Hexagonal HfPdGe from first principles

The starting structure is a calculated one from the Alexandria database (agm001258831).

Method
r2SCAN: meta-GGA DFT (our DFT code), gave the structure
PBEsol: plane-wave DFT (our DFT code), relaxed for itself

Computing times, on virtual CPUs of a shared AMD EPYC server
Method | k-points | One run
r2SCAN (our DFT code) | 10×10×12 | 44 s on 1 CPU
PBEsol (our DFT code) | 10×10×12 | 33 s on 1 CPU
SCAN+rVV10 (VASP) | 10×10×12 | not given
SCAN (GPAW) | 10×10×12 | not given
HSE06 (our DFT code) | 8×8×10 | 35 s on 4 CPUs
RPA@r2SCAN (VASP) | n/a | not given
PBEsol+DMFT (w2dynamics) | 20×16×16 | not given
One run is the wall time to compute the 3-atom cell from scratch, at fixed geometry with those k-points, plus any analysis of its bands, orbitals and charges, which differs between methods. The RPA's time for a cell covers about twenty starts of its program, on the primitive cell and several k-meshes, which count as one run. DMFT's k-points and times are for primitive cells, which can have fewer atoms, and one run covers its bands and all the iterations of its loop.

The plasma energy is the unscreened one, from the bands' slopes on the Fermi surface, which was sampled on a fine grid of its own, and not on the k-mesh. It is not the plasmon's energy, which is shifted by transitions between bands. Among metals that have been measured, Drude fits to optical data mostly come within 10% of such values for simple and noble metals. They are up to about 40% lower for transition metals and their compounds, and lower still for strongly correlated ones. The mean over directions is a root mean square, and can be far from the value in any one direction: here the values in the basal plane and along c differ by a factor of up to 1.7. Spin-orbit coupling can matter with Hf: in tests on metals with 5d elements, it lowered the plasma energy by 5% typically and 17% at most. The resistivity is only the part that phonons cause in a perfect, ordered crystal, by the Boltzmann equation with harmonic phonons and no thermal expansion. In tests, half of 74 compounds measured 1.1 to 2 times r2SCAN's value, or 1.2 to 2.1 times PBEsol's, in part from their defects. A quarter measured more, carbides often several times as much, and a few about a third less than was computed. Spin-orbit coupling is left out, and can matter with Hf: in tests with Ta, W, Re, Ir and Pt, leaving it out put the resistivity 4 to 36% low. The mean over directions is the inverse of the mean conductivity, and is near a polycrystal's value.

Structure
The crystal is hexagonal (P-6m2). Its primitive cell in POSCAR format:
HfPdGe
1.0
4.3521 0 0
-2.1761 3.769 0
0 0 3.0716
Ge Pd Hf
1 1 1
Direct
0.6667 0.3333 0.5
0.3333 0.6667 0.5
0 0 0

Properties
Property | r2SCAN | PBEsol
Formation energy (eV/atom) | −0.743 | −0.793
Volume per atom (Å³) | 16.80 | 16.49
Resistivity from phonons at 300 K (mean over directions), in μΩ cm | 25.5 | 25.2
Drude plasma energy (mean over directions), in eV | 4.58 | 4.56

It has no band gap in r2SCAN, and the states at the Fermi level are mainly Hf d. It has none in HSE06 either. Dynamical mean-field theory (PBEsol+DMFT in w2dynamics; U = 5.1 eV and J = 0.7 eV on Pd d) describes the paramagnet at 600 K. Such results depend on U and J. The paramagnet is a Fermi liquid. It has a mass enhancement of 1.0 and no large unscreened d moment.

Stability
At 0 K, r2SCAN finds no imaginary vibration in a supercell of 192 atoms, though the machine-learned potential PET-OMat-S finds it unstable, with imaginary vibration in a supercell of 48 atoms (down to 41i cm⁻¹). The RPA's numerical error is about 5 meV per atom in a crystal with a clear gap and 15 in one without, or at times three times that, so it doesn't resolve smaller differences. In RPA@r2SCAN (VASP), at the r2SCAN geometry, this crystal's formation energy from the elements is −0.748 eV/atom.